MnNbCo4 (Pmma)

This crystal was built from NbCo2 (Fd-3m) by making a 2 + 2 superlattice of Nb and Mn (001) planes.

Method
Structure relaxed by r2SCAN in the program VASP. Also run on that structure: OFR2 (VASP). Relaxed separately: PBEsol (GPAW) and the machine-learned potential MACE-MPA-0.

Computing times, on virtual CPUs of a shared Intel Xeon server
Method | k-points | One run
r2SCAN (VASP) | 7×7×5 | not given
r2SCAN (GPAW) | 7×7×5 | 12 min on 8 CPUs
PBEsol (GPAW) | 7×7×5 | 7.1 min on 8 CPUs
OFR2 (VASP) | 7×7×5 | not given
MACE-MPA-0 | n/a | under 1 s on 1 CPU
PBEsol+DMFT (w2dynamics) | 8×8×6 | not given
One run is the wall time to compute the 12-atom cell from scratch, at fixed geometry with those k-points, plus any analysis of its bands, orbitals and charges, which differs between methods. DMFT's k-points and times are for primitive cells, which can have fewer atoms, and one run covers its bands and all the iterations of its loop.

r2SCAN tends to overstate a metal's moments. The formation energy's elemental references include antiferromagnetic fcc Mn. OFR2 is an orbital-free form of r2SCAN, made for metals, which takes the density's Laplacian in place of the kinetic energy density. The density of states is a broadened average over interpolated bands, and can be 20% or more from the value at the Fermi level itself. The spins were started parallel, and another order may lie lower.

Structure
data_MnNbCo4
_symmetry_space_group_name_H-M 'Pmma'
_symmetry_Int_Tables_number 51
_cell_length_a 4.701
_cell_length_b 4.723
_cell_length_c 6.786
_cell_angle_alpha 90
_cell_angle_beta 90
_cell_angle_gamma 90
loop_
_atom_site_label
_atom_site_fract_x
_atom_site_fract_y
_atom_site_fract_z
Co1 0.25 0.2446 0.255
Co2 0 0.5 0.5
Co3 0 0 0
Mn1 0.25 0 0.6197
Nb1 0.75 0.5 0.1312

Stability
At 0 K, MACE-MPA-0 finds no imaginary vibration in a supercell of 48 atoms.

Properties
Property | r2SCAN | PBEsol | MACE-MPA-0 | OFR2
Formation energy (eV/atom) | −0.120 | −0.043 | −0.072 | n/a
Spin moment per atom (μB) | 1.72 | 1.06 | n/a | 1.53
Volume per atom (Å³) | 12.56 | 11.83 | 12.42 | n/a
Bulk modulus (GPa) | n/a | n/a | 177 | n/a
Density of states within 0.4 eV of E_F (states/eV per atom) | 0.89 | 1.42 | n/a | 1.14

It has no band gap in r2SCAN, and the states at the Fermi level are mainly Co d. Dynamical mean-field theory (PBEsol+DMFT in w2dynamics; U = 7.3 eV and J = 0.88 eV on Co d; U = 6 eV and J = 0.76 eV on Mn d; U = 3 eV and J = 0.48 eV on Nb d) describes the paramagnet at 600 K. Such results depend on U and J. The paramagnet is a metal whose carriers scatter off the localised d electrons of Mn, so no mass enhancement is given. It has unscreened d moments of up to 3.6 μB.